Crystal record: Ir2CuPt (Fm-3m)

This crystal was derived from Rh2CuAl (Fm-3m) by replacing Rh by Ir, then replacing Al by Pt.

We optimised the atoms and lattice with plane-wave r2SCAN in our DFT code, keeping the symmetry. We then ran RPA@r2SCAN (VASP) on the result. For comparison we relaxed it with the hybrid HSE06 (our DFT code).

Computing times, on virtual CPUs of a shared AMD EPYC server
Method | k-points | One run
r2SCAN (our DFT code) | 11×11×11 | 25 s on 1 CPU
r2SCAN (VASP) | 11×11×11 | not given
MS0 (VASP) | 11×11×11 | not given
r2SCAN+D3(BJ) (our DFT code) | 11×11×11 | 16 s on 1 CPU
HSE06 (our DFT code) | 9×9×9 | 42 s on 4 CPUs
RPA@r2SCAN (VASP) | n/a | not given
One run is the wall time to compute the 4-atom cell from scratch, at fixed geometry with those k-points, plus any analysis of its bands, orbitals and charges, which differs between methods. The RPA's time for a cell covers about twenty starts of its program, on the primitive cell and several k-meshes, which count as one run.

A machine-learned potential finds that this structure, once disturbed, distorts and gains at least 226 meV per atom. The RPA's numerical error is about 5 meV per atom in a crystal with a clear gap and 15 in one without, or at times three times that, so it doesn't resolve smaller differences. HSE06 tends to make a metal's bands too wide and its moments too large, so a GGA is often nearer to measurement. The density of states is a broadened average over interpolated bands, and can be 20% or more from the value at the Fermi level itself.

data_Ir2CuPt
_symmetry_space_group_name_H-M 'Fm-3m'
_symmetry_Int_Tables_number 225
_cell_length_a 6.082
_cell_length_b 6.082
_cell_length_c 6.082
_cell_angle_alpha 90
_cell_angle_beta 90
_cell_angle_gamma 90
loop_
_atom_site_label
_atom_site_fract_x
_atom_site_fract_y
_atom_site_fract_z
Pt1 0 0 0.5
Cu1 0 0 0
Ir1 0.25 0.25 0.25

Property | Method and value
Formation energy (eV/atom) | r2SCAN gives 0.337, HSE06 gives 0.359, RPA@r2SCAN gives 0.304
Volume per atom (Å³) | r2SCAN gives 14.06, HSE06 gives 13.92
Density of states at E_F (states/eV per atom) | r2SCAN gives 1.17, HSE06 gives 0.95
Highest phonon at Γ (cm⁻¹) | r2SCAN gives 193

It has no band gap in r2SCAN, and the states at the Fermi level are mainly Ir d. It has none in HSE06 either.

At 0 K, r2SCAN finds no imaginary vibration at the zone centre, though PBEsol in our DFT code finds it unstable against strain. In r2SCAN it is unstable against its elements.